Relaxed structures: NiAgCuAl

Biaxial strain was applied to NiAgCuAl in the (001) plane. Positive strain is tensile. Indices refer to the conventional cell of the ordered crystal (Pmmm). On the tetragonal axes of the simpler crystal in which Al and Cu aren't told apart, (001) is of the type {100}. The atoms and the rest of the lattice relaxed, so that the only stress is the imposed one.

NiAgCuAl (Pmmm), relaxed in mBEEF (VASP):
{"group": "Pmmm", "cell": {"a": 3.526, "b": 3.749, "c": 3.927}, "sites": [["Ag", "1g", 0, 0.5, 0.5], ["Al", "1a", 0, 0, 0], ["Cu", "1d", 0.5, 0, 0.5], ["Ni", "1f", 0.5, 0.5, 0]]}

NiAgCuAl (Pmmm), +1% biaxial strain in the (001) plane, relaxed in r2SCAN (VASP):
{"group": "Pmmm", "cell": {"a": 3.552, "b": 3.821, "c": 3.908}, "sites": [["Ag", "1g", 0, 0.5, 0.5], ["Al", "1a", 0, 0, 0], ["Cu", "1d", 0.5, 0, 0.5], ["Ni", "1f", 0.5, 0.5, 0]]}

NiAgCuAl (Pmmm), +1% biaxial strain in the (001) plane, relaxed in PBEsol (VASP):
{"group": "Pmmm", "cell": {"a": 3.563, "b": 3.799, "c": 3.867}, "sites": [["Ag", "1g", 0, 0.5, 0.5], ["Al", "1a", 0, 0, 0], ["Cu", "1d", 0.5, 0, 0.5], ["Ni", "1f", 0.5, 0.5, 0]]}

NiAgCuAl (Pmmm), +1% biaxial strain in the (001) plane, relaxed in mBEEF (VASP):
{"group": "Pmmm", "cell": {"a": 3.562, "b": 3.787, "c": 3.878}, "sites": [["Ag", "1g", 0, 0.5, 0.5], ["Al", "1a", 0, 0, 0], ["Cu", "1d", 0.5, 0, 0.5], ["Ni", "1f", 0.5, 0.5, 0]]}

NiAgCuAl (Pmmm), +2% biaxial strain in the (001) plane, relaxed in r2SCAN (VASP):
{"group": "Pmmm", "cell": {"a": 3.588, "b": 3.858, "c": 3.861}, "sites": [["Ag", "1g", 0, 0.5, 0.5], ["Al", "1a", 0, 0, 0], ["Cu", "1d", 0.5, 0, 0.5], ["Ni", "1f", 0.5, 0.5, 0]]}

NiAgCuAl (Pmmm), +2% biaxial strain in the (001) plane, relaxed in PBEsol (VASP):
{"group": "Pmmm", "cell": {"a": 3.598, "b": 3.819, "c": 3.837}, "sites": [["Ag", "1g", 0, 0.5, 0.5], ["Al", "1a", 0, 0, 0], ["Cu", "1f", 0.5, 0.5, 0], ["Ni", "1d", 0.5, 0, 0.5]]}

NiAgCuAl (Pmmm), +2% biaxial strain in the (001) plane, relaxed in mBEEF (VASP):
{"group": "Pmmm", "cell": {"a": 3.597, "b": 3.824, "c": 3.824}, "sites": [["Ag", "1g", 0, 0.5, 0.5], ["Al", "1a", 0, 0, 0], ["Cu", "1d", 0.5, 0, 0.5], ["Ni", "1f", 0.5, 0.5, 0]]}

NiAgCuAl (Pmmm), +3% biaxial strain in the (001) plane, relaxed in r2SCAN (VASP):
{"group": "Pmmm", "cell": {"a": 3.623, "b": 3.81, "c": 3.896}, "sites": [["Ag", "1g", 0, 0.5, 0.5], ["Al", "1a", 0, 0, 0], ["Cu", "1f", 0.5, 0.5, 0], ["Ni", "1d", 0.5, 0, 0.5]]}

NiAgCuAl (Pmmm), +3% biaxial strain in the (001) plane, relaxed in PBEsol (VASP):
{"group": "Pmmm", "cell": {"a": 3.633, "b": 3.768, "c": 3.874}, "sites": [["Ag", "1g", 0, 0.5, 0.5], ["Al", "1a", 0, 0, 0], ["Cu", "1f", 0.5, 0.5, 0], ["Ni", "1d", 0.5, 0, 0.5]]}

NiAgCuAl (Pmmm), +3% biaxial strain in the (001) plane, relaxed in mBEEF (VASP):
{"group": "Pmmm", "cell": {"a": 3.632, "b": 3.774, "c": 3.862}, "sites": [["Ag", "1g", 0, 0.5, 0.5], ["Al", "1a", 0, 0, 0], ["Cu", "1f", 0.5, 0.5, 0], ["Ni", "1d", 0.5, 0, 0.5]]}

NiAgCuAl (Pmmm), +3% biaxial strain in the (001) plane, other dimensions held, relaxed in r2SCAN (VASP):
{"group": "Pmmm", "cell": {"a": 3.623, "b": 3.896, "c": 3.953}, "sites": [["Ag", "1g", 0, 0.5, 0.5], ["Al", "1a", 0, 0, 0], ["Cu", "1d", 0.5, 0, 0.5], ["Ni", "1f", 0.5, 0.5, 0]]}

NiAgCuAl (Pmmm), +3% biaxial strain in the (001) plane, other dimensions held, relaxed in PBEsol (VASP):
{"group": "Pmmm", "cell": {"a": 3.633, "b": 3.874, "c": 3.912}, "sites": [["Ag", "1g", 0, 0.5, 0.5], ["Al", "1a", 0, 0, 0], ["Cu", "1d", 0.5, 0, 0.5], ["Ni", "1f", 0.5, 0.5, 0]]}

NiAgCuAl (Pmmm), +3% biaxial strain in the (001) plane, other dimensions held, relaxed in mBEEF (VASP):
{"group": "Pmmm", "cell": {"a": 3.632, "b": 3.862, "c": 3.927}, "sites": [["Ag", "1g", 0, 0.5, 0.5], ["Al", "1a", 0, 0, 0], ["Cu", "1d", 0.5, 0, 0.5], ["Ni", "1f", 0.5, 0.5, 0]]}
